Relaxed structures: TaNbVN3

The amount of C in TaNbVN3 was varied, by putting it in place of one N atom (next to 3 Nb and 3 Ta) in cells of 24 and 12 atoms. In each cell the atoms and the lattice relaxed.

TaNbVN3 (P3m1), relaxed in WC (Quantum ESPRESSO):
{"group": "P3m1", "cell": {"a": 2.878, "c": 8.369}, "sites": [["N", "1c", "2/3", "1/3", 0.3463], ["N", "1c", "2/3", "1/3", 0.6548], ["N", "1c", "2/3", "1/3", 0.9992], ["Nb", "1a", 0, 0, 0.1732], ["Ta", "1a", 0, 0, 0.827], ["V", "1a", 0, 0, 0.4997]]}

C substituting for N (next to 3 Nb and 3 Ta) in TaNbVN3 (P3m1), 8.33% C, relaxed in r2SCAN (VASP):
{"group": "P3m1", "cell": {"a": 5.798, "c": 8.394}, "sites": [["C", "1a", 0, 0, 0.0002], ["N", "1a", 0, 0, 0.3458], ["N", "1a", 0, 0, 0.6548], ["N", "3d", 0.5001, 0.0001, 0.9987], ["N", "3d", 0.5008, 0.0016, 0.6548], ["N", "3d", 0.501, 0.002, 0.3467], ["Nb", "1c", "2/3", "1/3", 0.1727], ["Nb", "3d", 0.1665, 0.3331, 0.1723], ["Ta", "1c", "2/3", "1/3", 0.827], ["Ta", "3d", 0.1663, 0.3327, 0.8278], ["V", "1c", "2/3", "1/3", 0.4996], ["V", "3d", 0.1666, 0.3332, 0.4996]]}

C substituting for N (next to 3 Nb and 3 Ta) in TaNbVN3 (P3m1), 8.33% C, relaxed in PBEsol (VASP):
{"group": "P3m1", "cell": {"a": 5.762, "c": 8.344}, "sites": [["C", "1a", 0, 0, 0.0005], ["N", "1a", 0, 0, 0.3458], ["N", "1a", 0, 0, 0.6545], ["N", "3d", 0.5001, 0.0003, 0.9992], ["N", "3d", 0.5008, 0.0015, 0.6543], ["N", "3d", 0.501, 0.0019, 0.3466], ["Nb", "1c", "2/3", "1/3", 0.1728], ["Nb", "3d", 0.1667, 0.3334, 0.1726], ["Ta", "1c", "2/3", "1/3", 0.8271], ["Ta", "3d", 0.1665, 0.3329, 0.8277], ["V", "1c", "2/3", "1/3", 0.4995], ["V", "3d", 0.1666, 0.3332, 0.4995]]}

C substituting for N (next to 3 Nb and 3 Ta) in TaNbVN3 (P3m1), 16.7% C, relaxed in r2SCAN (VASP):
12
Lattice="2.9071 0 0 -1.4536 2.5177 0 0 0 16.7848" pbc="T T T"
Nb 0 0 1.432
N 1.454 0.839 2.933
V 0 0 4.19
N 1.454 0.839 5.513
Ta 0 0 6.94
N 1.454 0.839 8.383
Nb 0 0 9.843
N 1.454 0.839 11.281
V 0 0 12.586
N 1.454 0.839 13.863
Ta 0 0 15.353
C 1.454 0.839 16.782

C substituting for N (next to 3 Nb and 3 Ta) in TaNbVN3 (P3m1), 16.7% C, relaxed in PBEsol (VASP):
12
Lattice="2.8882 0 0 -1.4441 2.5013 0 0 0 16.6888" pbc="T T T"
C 1.444 0.834 0.001
Nb 0 0 1.431
N 1.444 0.834 2.916
V 0 0 4.168
N 1.444 0.834 5.477
Ta 0 0 6.902
N 1.444 0.834 8.339
Nb 0 0 9.787
N 1.444 0.834 11.217
V 0 0 12.511
N 1.444 0.834 13.779
Ta 0 0 15.26

C substituting for N (next to 3 Nb and 3 Ta) in TaNbVN3 (P3m1), 16.7% C, relaxed in WC (Quantum ESPRESSO):
12
Lattice="2.893 0 0 -1.4465 2.5054 0 0 0 16.7176" pbc="T T T"
C 1.446 0.835 -0.001
Nb 0 0 1.433
N 1.446 0.835 2.924
V 0 0 4.176
N 1.446 0.835 5.485
Ta 0 0 6.912
N 1.446 0.835 8.351
Nb 0 0 9.804
N 1.446 0.835 11.24
V 0 0 12.533
N 1.446 0.835 13.803
Ta 0 0 15.286
